Relaxed structures: ScZrP2

Superlattices of ScZrP2 and LaZrP2 were built with (10-10) interfaces. Each has n planes of Sc and then n of La, and n was varied. Indices refer to the conventional cell of the ordered crystal (R-3m). On the cubic axes of the simpler crystal in which Sc and Zr aren't told apart, (10-10) is of the type {211}. Each stands free: its atoms and lattice relaxed, so the two kinds of layer share one in-plane lattice. The two pure crystals are given unstrained, in the same structure.

ScZrP2 (R-3m), relaxed in PBEsol (GPAW):
{"group": "R-3m", "cell": {"a": 3.695, "c": 18.198}, "sites": [["P", "6c", 0, 0, 0.2507], ["Sc", "3a", 0, 0, 0], ["Zr", "3b", 0, 0, 0.5]]}

ScZrP2 (R-3m), relaxed in SG4 (VASP):
{"group": "R-3m", "cell": {"a": 3.691, "c": 18.182}, "sites": [["P", "6c", 0, 0, 0.2507], ["Sc", "3a", 0, 0, 0], ["Zr", "3b", 0, 0, 0.5]]}

LaScZr2P4 (P2/m), 1 + 1 superlattice, relaxed in PBEsol (GPAW):
{"group": "P2/m", "cell": {"a": 6.594, "b": 3.8, "c": 6.724, "beta": 109.02}, "sites": [["La", "1a", 0, 0, 0], ["P", "2m", 0.2585, 0, 0.7398], ["P", "2n", 0.2692, 0.5, 0.2706], ["Sc", "1e", 0.5, 0.5, 0], ["Zr", "1f", 0, 0.5, 0.5], ["Zr", "1g", 0.5, 0, 0.5]]}

LaScZr2P4 (P2/m), 1 + 1 superlattice, relaxed in SG4 (VASP):
{"group": "P2/m", "cell": {"a": 6.58, "b": 3.793, "c": 6.714, "beta": 109.02}, "sites": [["La", "1a", 0, 0, 0], ["P", "2m", 0.2584, 0, 0.74], ["P", "2n", 0.2689, 0.5, 0.2701], ["Sc", "1e", 0.5, 0.5, 0], ["Zr", "1f", 0, 0.5, 0.5], ["Zr", "1g", 0.5, 0, 0.5]]}

LaScZr2P4 (P21/m), 2 + 2 superlattice, relaxed in PBEsol (GPAW):
{"group": "P2_1/m", "cell": {"a": 7.742, "b": 3.801, "c": 10.841, "beta": 91.12}, "sites": [["La", "2e", 0.3719, 0.25, 0.3727], ["P", "2e", 0.1035, 0.75, 0.3746], ["P", "2e", 0.1239, 0.75, 0.8778], ["P", "2e", 0.3542, 0.25, 0.6377], ["P", "2e", 0.375, 0.25, 0.1148], ["Sc", "2e", 0.1228, 0.75, 0.1209], ["Zr", "2e", 0.1246, 0.75, 0.6318], ["Zr", "2e", 0.3728, 0.25, 0.8783]]}

LaScZr2P4 (P21/m), 2 + 2 superlattice, relaxed in SG4 (VASP):
{"group": "P2_1/m", "cell": {"a": 7.728, "b": 3.794, "c": 10.82, "beta": 91.15}, "sites": [["La", "2e", 0.3721, 0.25, 0.3727], ["P", "2e", 0.1041, 0.75, 0.3747], ["P", "2e", 0.1239, 0.75, 0.8777], ["P", "2e", 0.3545, 0.25, 0.6373], ["P", "2e", 0.3751, 0.25, 0.115], ["Sc", "2e", 0.1229, 0.75, 0.1213], ["Zr", "2e", 0.1245, 0.75, 0.6311], ["Zr", "2e", 0.3727, 0.25, 0.8781]]}

LaZrP2 (R-3m), relaxed in SG4 (VASP):
{"group": "R-3m", "cell": {"a": 3.89, "c": 19.663}, "sites": [["La", "3a", 0, 0, 0], ["P", "6c", 0, 0, 0.2398], ["Zr", "3b", 0, 0, 0.5]]}
